Relaxed structures: Ba2YSbO6

In Ba2YSbO6, every Y atom was replaced by La or Lu. Each began in the structure of Ba2YSbO6, and the atoms and the lattice relaxed within its symmetry.

Ba2YSbO6 (Fm-3m), relaxed in optB88-vdW (VASP):
{"group": "Fm-3m", "cell": {"a": 8.468}, "sites": [["Ba", "8c", 0.25, 0.25, 0.25], ["O", "24e", 0, 0, 0.2625], ["Sb", "4b", 0, 0, 0.5], ["Y", "4a", 0, 0, 0]]}

Ba2YSbO6 (Fm-3m), relaxed in r2SCAN+D3(BJ) (our DFT code):
{"group": "Fm-3m", "cell": {"a": 8.408}, "sites": [["Ba", "8c", 0.25, 0.25, 0.25], ["O", "24e", 0, 0, 0.2638], ["Sb", "4b", 0, 0, 0.5], ["Y", "4a", 0, 0, 0]]}

Ba2LaSbO6 (Fm-3m), unstable to distortion according to a learned potential, relaxed in optB88-vdW (VASP):
{"group": "Fm-3m", "cell": {"a": 8.698}, "sites": [["Ba", "8c", 0.25, 0.25, 0.25], ["La", "4a", 0, 0, 0], ["O", "24e", 0, 0, 0.2688], ["Sb", "4b", 0, 0, 0.5]]}

Ba2LaSbO6 (Fm-3m), unstable to distortion according to a learned potential, relaxed in r2SCAN+D3(BJ) (our DFT code):
{"group": "Fm-3m", "cell": {"a": 8.642}, "sites": [["Ba", "8c", 0.25, 0.25, 0.25], ["La", "4a", 0, 0, 0], ["O", "24e", 0, 0, 0.2703], ["Sb", "4b", 0, 0, 0.5]]}

Ba2LaSbO6 (Fm-3m), unstable to distortion according to a learned potential, relaxed in SCAN+rVV10 (VASP):
{"group": "Fm-3m", "cell": {"a": 8.631}, "sites": [["Ba", "8c", 0.25, 0.25, 0.25], ["La", "4a", 0, 0, 0], ["O", "24e", 0, 0, 0.27], ["Sb", "4b", 0, 0, 0.5]]}

Ba2LuSbO6 (Fm-3m), relaxed in optB88-vdW (VASP):
{"group": "Fm-3m", "cell": {"a": 8.409}, "sites": [["Ba", "8c", 0.25, 0.25, 0.25], ["Lu", "4a", 0, 0, 0], ["O", "24e", 0, 0, 0.2606], ["Sb", "4b", 0, 0, 0.5]]}

Ba2LuSbO6 (Fm-3m), relaxed in r2SCAN+D3(BJ) (our DFT code):
{"group": "Fm-3m", "cell": {"a": 8.339}, "sites": [["Ba", "8c", 0.25, 0.25, 0.25], ["Lu", "4a", 0, 0, 0], ["O", "24e", 0, 0, 0.2616], ["Sb", "4b", 0, 0, 0.5]]}

Ba2LuSbO6 (Fm-3m), relaxed in SCAN+rVV10 (VASP):
{"group": "Fm-3m", "cell": {"a": 8.336}, "sites": [["Ba", "8c", 0.25, 0.25, 0.25], ["Lu", "4a", 0, 0, 0], ["O", "24e", 0, 0, 0.2615], ["Sb", "4b", 0, 0, 0.5]]}

Ba2LaSbO6 (Fm-3m), held on the lattice of Ba2YSbO6, relaxed in r2SCAN (our DFT code):
{"group": "Fm-3m", "cell": {"a": 8.434}, "sites": [["Ba", "8c", 0.25, 0.25, 0.25], ["La", "4a", 0, 0, 0], ["O", "24e", 0, 0, 0.2693], ["Sb", "4b", 0, 0, 0.5]]}

Ba2LaSbO6 (Fm-3m), held on the lattice of Ba2YSbO6, relaxed in PBEsol (our DFT code):
{"group": "Fm-3m", "cell": {"a": 8.397}, "sites": [["Ba", "8c", 0.25, 0.25, 0.25], ["La", "4a", 0, 0, 0], ["O", "24e", 0, 0, 0.2679], ["Sb", "4b", 0, 0, 0.5]]}

Ba2LaSbO6 (Fm-3m), held on the lattice of Ba2YSbO6, relaxed in optB88-vdW (VASP):
{"group": "Fm-3m", "cell": {"a": 8.469}, "sites": [["Ba", "8c", 0.25, 0.25, 0.25], ["La", "4a", 0, 0, 0], ["O", "24e", 0, 0, 0.2679], ["Sb", "4b", 0, 0, 0.5]]}

Ba2LaSbO6 (Fm-3m), held on the lattice of Ba2YSbO6, relaxed in r2SCAN+D3(BJ) (our DFT code):
{"group": "Fm-3m", "cell": {"a": 8.409}, "sites": [["Ba", "8c", 0.25, 0.25, 0.25], ["La", "4a", 0, 0, 0], ["O", "24e", 0, 0, 0.2692], ["Sb", "4b", 0, 0, 0.5]]}

Ba2LaSbO6 (Fm-3m), held on the lattice of Ba2YSbO6, relaxed in SCAN+rVV10 (VASP):
{"group": "Fm-3m", "cell": {"a": 8.406}, "sites": [["Ba", "8c", 0.25, 0.25, 0.25], ["La", "4a", 0, 0, 0], ["O", "24e", 0, 0, 0.2688], ["Sb", "4b", 0, 0, 0.5]]}
